WCoNiPdSi8 (R3m)

This crystal was built from RuCoNi2Si8 (R-3m; itself made from CoSi2 by substitution) by replacing 50% of the Ni by Pd in an ordered pattern, then replacing Ru by W.

PBE: plane-wave DFT, gave the structure
PET-OMat-S: machine-learned potential, relaxed for itself
r2SCAN+rVV10: meta-GGA DFT, relaxed for itself

Computing times, on virtual CPUs of a shared Intel Xeon (Granite Rapids) server
Method | k-points | One run
PBE | 9×9×9 | 5 min on 1 CPU
r2SCAN+rVV10 | 9×9×9 | 2.9 min on 2 CPUs
PET-OMat-S | n/a | under 1 s on 1 CPU
One run is the wall time to compute the 12-atom cell from scratch, at fixed geometry with those k-points, plus any analysis of its bands, orbitals and charges, which differs between methods.

A machine-learned potential finds that this structure, once disturbed, distorts and gains at least 34 meV per atom. The density of states is a broadened average over interpolated bands, and can be 20% or more from the value at the Fermi level itself. The properties listed below are for a state with no moment on Co or Ni.

Trigonal, R3m (No. 160, hexagonal axes), with a = 3.788 Å, c = 42.221 Å
Si 3a (0, 0, 0.3046), 3a (0, 0, 0.9407), 3a (0, 0, 0.0666), 3a (0, 0, 0.7006), 3a (0, 0, 0.8112), 3a (0, 0, 0.4426), 3a (0, 0, 0.5509), 3a (0, 0, 0.1823)
Co 3a (0, 0, 0.4972)
Pd 3a (0, 0, 0.2452)
Ni 3a (0, 0, 0.7550)
W 3a (0, 0, 0.0030)

Method | Formation energy (eV/atom) | Volume per atom (Å³) | Bulk modulus (GPa) | Density of states within 0.4 eV of E_F (states/eV per atom)
PBE | −0.205 | 14.57 | n/a | 0.31
PET-OMat-S | −0.203 | 14.50 | 149 | n/a
r2SCAN+rVV10 | −0.186 | 14.12 | n/a | 0.24

It has no band gap in PBE.

At 0 K, PET-OMat-S finds no imaginary vibration at the zone centre.